Orthorhombic EuCoGe from first principles

The starting structure is that of GdIrGe (Pnma), with Gd replaced by Eu, and Ir replaced by Co.

Method
VASP relaxed the atoms and the lattice in PBE+U, with PBE PAW potentials (Co, Ge_d, Eu), a 520 eV cutoff, Gaussian smearing of 0.1 eV, U = 6 eV on Eu f and 4×6×4 k-points along the computed cell's own vectors. The spins are collinear and spin–orbit coupling is left out, so no moment has an orbital part. An atom's moment is the part within a sphere round it, so the atoms' moments needn't add up to the cell's. In a test, a search of spin orders like the one below ended with antiparallel spins for three in four known antiferromagnets, and with parallel ones for seven in eight ferromagnets.

Computing times, on virtual CPUs of a shared Intel Xeon server
Method | k-points | Work | Runs | Total CPU time
PBE+U (VASP) | 4×6×4 | 1 cell of 12 atoms, relaxed | 7 | 35 h
A total includes any relaxation, mostly from another method's geometry, and further runs for band edges, spin states, other properties or references, whose cells and meshes can differ.

The PBE+U formation energy is against the pure elements, each relaxed by the same method, and has no fitted corrections. In a test on known compounds, such values lay typically 0.05 eV per atom from measured enthalpies, and over 0.18 in one case of ten. It doesn't show whether the crystal is stable against other compounds.

Results
Net spin moment of the 12-atom cell: PBE+U gives 28.08 μB
Formation energy: PBE+U gives −0.288 eV/atom
Volume: PBE+U gives 19.00 Å³ per atom

In PBE+U the state given has parallel spins, and no gap or one of under 0.1 eV. Its spins started with sizes of 2.5 μB on Co and 7 μB on Eu. The crystal was first relaxed from a start with the spin of Eu opposed to those of the 3d metals, and two other patterns of signs were then tried at that geometry. The first state is the one given. The nearest other had antiparallel spins that cancel, and lay 8 meV per atom of Eu above it. So small a difference leaves the true order open. The relaxation kept the symmetry of the atoms and their starting spins. Any distortions of under 0.02 Å were then averaged out.

Structure
The crystal is orthorhombic, Pnma (No. 62), with a = 7.427 Å, b = 4.472 Å, c = 6.864 Å. These and the sites are of the conventional cell, and the computed one has 12 atoms.

Element | Site | Position | Spin moment in PBE+U (μB)
Co | 4c | 0.1395, 1/4, 0.0735 | −0.12
Ge | 4c | 0.3157, 1/4, 0.3903 | 0.00
Eu | 4c | 0.0180, 3/4, 0.3240 | 6.72